SrY2F8 (C2)

The starting structure is a calculated one from the Alexandria database (agm002149230).

HSE06: hybrid DFT (our DFT code), gave the structure
r2SCAN: meta-GGA DFT (our DFT code), relaxed for itself
r2SCAN+SOC: meta-GGA DFT (our DFT code), at the HSE06 geometry
SevenNet-0: machine-learned potential, relaxed for itself

Computing times, on virtual CPUs of a shared AMD EPYC server
Method | k-points | One run
HSE06 (our DFT code) | 6×6×5 | 58 s on 4 CPUs
HSE06 (VASP) | 4×4×3 | not given
r2SCAN (our DFT code) | 6×6×5 | 62 s on 1 CPU
TM (VASP) | 6×6×5 | not given
GLLB-SC (GPAW) | 6×6×5 | not given
r2SCAN+SOC (our DFT code) | 6×6×5 | 5.3 min on 4 CPUs
HSE12 (our DFT code) | 4×4×3 | 68 s on 1 CPU
SevenNet-0 | n/a | under 1 s on 1 CPU
One run is the wall time to compute the 11-atom cell from scratch, at fixed geometry with those k-points, plus any analysis of its bands, orbitals and charges, which differs between methods. Semilocal runs correct the energies, forces and stresses of HSE06 (VASP) for a coarse k-mesh, and a single run's time leaves them out.

The crystal is monoclinic, C2 (No. 5), with a = 13.129 Å, b = 4.219 Å, c = 5.620 Å, β = 112.6°. Its sites are F 4c (0.0133, 0.483, 0.275), 4c (0.4012, 0.488, 0.323), 4c (0.3099, 0.319, 0.641), 4c (0.1968, 0.311, 0.068); Sr 2a (0, 0.000, 0); Y 4c (0.3403, 0.006, 0.329). Y has 8 F at 2.19 to 2.41 Å.

Property | Method and value
Band gap (eV) | HSE06 gives 8.89, r2SCAN gives 7.48, r2SCAN+SOC gives 7.44
Formation energy (eV/atom) | HSE06 gives −4.220, r2SCAN gives −4.380, SevenNet-0 gives −3.986
Volume per atom (Å³) | HSE06 gives 13.06, r2SCAN gives 12.92, SevenNet-0 gives 13.42
Bulk modulus (GPa) | SevenNet-0 gives 83
Harmonic-mean electron mass (m_e) | r2SCAN+SOC gives 1.011
Shear modulus (GPa) | SevenNet-0 gives 33
Debye temperature from elasticity (K) | SevenNet-0 gives 374
Highest TO phonon at Γ (cm⁻¹) | SevenNet-0 gives 448

In HSE06 the gap is direct; the valence edge is mainly F p; the conduction edge is mainly Y d and Y s. GLLB-SC in the program GPAW disagrees on the band gap, giving 12.04 eV.

At 0 K, PBEsol in our DFT code finds no imaginary vibration at the zone centre.